Computed properties of MoTlCl6 (Fm-3m)

This crystal was modelled from MoInF6 (Fm-3m) by replacing In by Tl, then replacing F by Cl.

VASP relaxed the cell in r2SCAN, with PBE PAW potentials (Cl, Mo_sv, Tl_d), a 520 eV cutoff, Gaussian smearing of 0.1 eV. A copy was also relaxed with PBEsol (GPAW).

Computing times, on virtual CPUs of a shared Intel Xeon server
Method | k-points | One run
r2SCAN (VASP) | 6×6×6 | not given
r2SCAN (GPAW) | 6×6×6 | 8.4 min on 8 CPUs
PBEsol (GPAW) | 6×6×6 | 5.4 min on 6 CPUs
LAK (VASP) | 6×6×6 | not given
r2SCAN-L (VASP) | 6×6×6 | not given
PBEsol+DMFT (w2dynamics) | 6×6×6 | not given
One run is the wall time to compute the 8-atom cell from scratch, at fixed geometry with those k-points, plus any analysis of its bands, orbitals and charges, which differs between methods. DMFT's k-points and times are for primitive cells, which can have fewer atoms, and one run covers its bands and all the iterations of its loop.

A machine-learned potential finds that this structure, once disturbed, distorts and gains at least 47 meV per atom. r2SCAN tends to overstate a metal's moments. r2SCAN often misses the gap of magnetic compounds like this one. The density of states is a broadened average over interpolated bands, and can be 20% or more from the value at the Fermi level itself. The spins were started parallel, and another order may lie lower.

The crystal is cubic (Fm-3m). Its primitive cell in POSCAR format:
MoTlCl6
1.0
5.4922 3.8836 3.8836
5.4922 3.8836 -3.8836
0 7.7671 0
Cl Mo Tl
6 1 1
Direct
0.7125 0.2875 0.2875
0.2875 0.7125 0.7125
0.2875 0.7125 0.2875
0.7125 0.2875 0.7125
0.2875 0.2875 0.7125
0.7125 0.7125 0.2875
0.5 0.5 0.5
0 0 0

At 0 K, local-orbital WC in the program SIESTA finds it unstable, with imaginary vibration at the zone centre (down to 35i cm⁻¹).

Formation energy (eV/atom): r2SCAN gives −0.989, PBEsol gives −0.858
Spin moment per atom (μB): r2SCAN gives 0.12, PBEsol gives 0.12
Volume per atom (Å³): r2SCAN gives 41.42, PBEsol gives 39.67
Density of states at E_F (states/eV per atom): r2SCAN gives 0.98, PBEsol gives 0.95

It has no band gap in r2SCAN, and the states at the Fermi level are mainly Mo d. The hybrid HSE06 in the program VASP has no result, as it failed a test of convergence. Dynamical mean-field theory (PBEsol+DMFT in w2dynamics; U = 3.7 eV and J = 0.53 eV on Mo d; a static U of 4 eV on Cl p) describes the paramagnet at 600 K. Such results depend on U and J, and some true Mott insulators stay metals. The paramagnet is a bad metal, in which d electrons of Mo scatter too strongly to form quasiparticles, so it has no mass enhancement. It has unscreened d moments of up to 0.9 μB.